Relaxed structures: Sc2Te3

Sheets with different numbers of (0001) layers were taken from layered Sc2Te3, stacked as in the bulk. Each sheet stands free in vacuum, and its atoms and in-plane lattice relaxed.

Sc2Te3 (R-3m), relaxed in PBE+D3(BJ) (VASP):
{"group": "R-3m", "cell": {"a": 4.063, "c": 29.838}, "sites": [["Sc", "6c", 0, 0, 0.3963], ["Te", "3a", 0, 0, 0], ["Te", "6c", 0, 0, 0.2177]]}

A sheet of Sc2Te3 (R-3m), 1 layer, relaxed in PBE+D3(BJ) (VASP):
5
Lattice="4.0793 0 0 -2.0396 3.5327 0 0 0 19.9101" pbc="T T F"
Te 0 2.355 6.504
Sc 2.04 1.178 8.065
Te 0 0 9.955
Sc 0 2.355 11.845
Te 2.04 1.178 13.406

A sheet of Sc2Te3 (R-3m), 2 layers, relaxed in PBE+D3(BJ) (VASP):
10
Lattice="4.0712 0 0 -2.0356 3.5257 0 0 0 30.505" pbc="T T F"
Te 0 2.35 6.82
Sc 2.036 1.175 8.385
Te 0 0 10.275
Sc 0 2.35 12.156
Te 2.036 1.175 13.722
Te 0 0 16.783
Sc 0 2.35 18.349
Te 2.036 1.175 20.23
Sc 0 0 22.12
Te 0 2.35 23.685

A sheet of Sc2Te3 (R-3m), 3 layers, relaxed in PBE+D3(BJ) (VASP):
15
Lattice="4.0685 0 0 -2.0342 3.5234 0 0 0 41.0999" pbc="T T F"
Te 0 2.349 7.143
Sc 2.034 1.174 8.71
Te 0 0 10.6
Sc 0 2.349 12.481
Te 2.034 1.174 14.049
Te 0 0 17.104
Sc 0 2.349 18.672
Te 2.034 1.174 20.55
Sc 0 0 22.428
Te 0 2.349 23.996
Te 2.034 1.174 27.051
Sc 0 0 28.619
Te 0 2.349 30.5
Sc 2.034 1.174 32.39
Te 0 0 33.957
